Trigonal Cs2KI3 from first principles

Cs2KI3 was built from Cs2KBr3 (P-3m1) by replacing Br by I.

We optimised the atoms and lattice with plane-wave HSE06 in VASP, keeping the symmetry. We then ran G0W0@HSE06 (VASP) on the result. For comparison we relaxed it with r2SCAN (VASP) and the machine-learned potential PET-MAD-S 1.6.

Computing times, on virtual CPUs of a shared Intel Xeon server
Method | k-points | One run
HSE06 (VASP) | 5×5×2 | not given
r2SCAN (VASP) | 6×6×2 | not given
rSCAN (GPAW) | 6×6×2 | 2.8 min on 2 CPUs
MS0 (VASP) | 6×6×2 | not given
HSE03 (VASP) | 4×4×1 | not given
G0W0@HSE06 (VASP) | 3×3×1 | not given
evGW@r2SCAN (VASP) | 3×3×1 | not given
G0W0+BSE (VASP) | 5×5×2 | not given
PET-MAD-S 1.6 | n/a | under 1 s on 1 CPU
One run is the wall time to compute the 6-atom cell from scratch, at fixed geometry with those k-points, plus any analysis of its bands, orbitals and charges, which differs between methods. Semilocal runs correct the energies, forces and stresses of HSE06 (VASP) for a coarse k-mesh, and a single run's time leaves them out. The time of a method with +BSE in its name includes its semilocal bands and screening, but not the run whose gap it borrows.

The G0W0@HSE06 gap is rough, as its basis and k-mesh aren't fully converged. Spin-orbit coupling is left out of the properties listed below, though the crystal holds I. The formation energy's elemental references include the I2 molecule.

Property | Method and value
Band gap (eV) | HSE06 gives 4.80, G0W0@HSE06 gives 6.34, r2SCAN gives 4.42
Formation energy (eV/atom) | HSE06 gives −1.724, r2SCAN gives −1.863, PET-MAD-S 1.6 gives −1.878
Volume per atom (Å³) | HSE06 gives 54.74, r2SCAN gives 53.93, PET-MAD-S 1.6 gives 53.37
Bulk modulus (GPa) | PET-MAD-S 1.6 gives 10
Harmonic-mean electron mass (m_e) | r2SCAN gives 0.354
Harmonic-mean hole mass (m_e) | r2SCAN gives 1.50
Shear modulus (GPa) | PET-MAD-S 1.6 gives 6

In HSE06 the gap is direct; the valence edge is mainly I p. evGW@r2SCAN tends to overestimate gaps. The self-consistent evGW@r2SCAN in the program VASP gives a band gap of 6.92 eV. Local-orbital LDA in the program SIESTA disagrees on the volume per atom, giving 47.47 Å³. Excitons were added by the Bethe-Salpeter equation (G0W0+BSE, in VASP), on PBEsol bands moved rigidly to the gap of G0W0@HSE06. The equation's k-mesh and limited bands can put its refractive index 5% off, or 10% near the absorption edge. Too narrow a borrowed gap puts the excitons too low by as much, and an index too high. In G0W0+BSE, the mean refractive index at 589 nm is 1.73.

At 0 K, PBEsol in the program VASP finds no imaginary vibration at the zone centre.

Trigonal, P-3m1 (No. 164), with a = 5.357 Å, c = 13.216 Å
K 1a (0, 0, 0)
I 1b (0, 0, 1/2), 2d (2/3, 1/3, 0.1462)
Cs 2d (1/3, 2/3, 0.3232)

Cs has 6 I at 3.88 Å; K has 6 I at 3.65 Å.